Relaxed structures: LaMnSi

The amount of In in LaMnSi was varied, by putting it in place of one Si atom in cells of 24 and 12 atoms. In each cell the atoms and the lattice relaxed.

LaMnSi (P4/nmm), spin-polarized, relaxed in r2SCAN (VASP) (doubtful: it relaxed to a cell whose proportions differ from the given one's by over 8%):
{"group": "P4/nmm", "origin": 2, "cell": {"a": 3.952, "c": 8.41}, "sites": [["La", "2c", 0.25, 0.25, 0.3137], ["Mn", "2a", 0.25, 0.75, 0], ["Si", "2c", 0.25, 0.25, 0.835]]}

In substituting for Si in LaMnSi (P4/nmm), 12.5% In, spin-polarized, relaxed in PBE (VASP):
{"group": "I4mm", "cell": {"a": 8.205, "c": 15.183}, "sites": [["In", "2a", 0, 0, 0.6465], ["La", "2a", 0, 0, 0.4071], ["La", "2a", 0, 0, 0.9018], ["La", "4b", 0, 0.5, 0.4116], ["La", "8c", 0.2368, 0.2368, 0.0901], ["Mn", "8d", 0, 0.2574, 0.2518], ["Mn", "8d", 0, 0.2648, 0.7526], ["Si", "2a", 0, 0, 0.1768], ["Si", "4b", 0, 0.5, 0.1583], ["Si", "8c", 0.2487, 0.2487, 0.3375]]}

In substituting for Si in LaMnSi (P4/nmm), 25% In, spin-polarized, relaxed in PBE (VASP):
12
Lattice="-4.2016 4.2016 0 -4.2016 -4.2016 0 4.2016 0 7.4041" pbc="T T T"
Mn -4.202 -3.988 0.063
Mn -6.089 -2.101 0.063
Mn -2.315 -2.101 0.063
Mn -4.202 -0.214 0.063
Si -6.302 0 1.308
Si -2.101 0 1.308
La -4.202 2.101 2.292
La -4.202 -2.101 2.407
La -2.101 0 5.009
La 2.101 0 5.009
Si 0 -2.101 5.917
In 0 2.101 6.113

In substituting for Si in LaMnSi (P4/nmm), 25% In, spin-polarized, relaxed in r2SCAN (VASP) (doubtful):
12
Lattice="-4.4402 4.4402 0 -4.4402 -4.4402 0 4.4402 0 7.1032" pbc="T T T"
Mn -4.44 -4.319 0.065
Mn -6.539 -2.22 0.065
Mn -2.341 -2.22 0.065
Mn -4.44 -0.121 0.065
Si -6.66 0 1.362
Si -2.22 0 1.362
La -4.44 -2.22 2.304
La -4.44 2.22 2.288
La -2.22 0 4.739
La 2.22 0 4.739
Si 0 -2.22 5.665
In 0 2.22 5.695
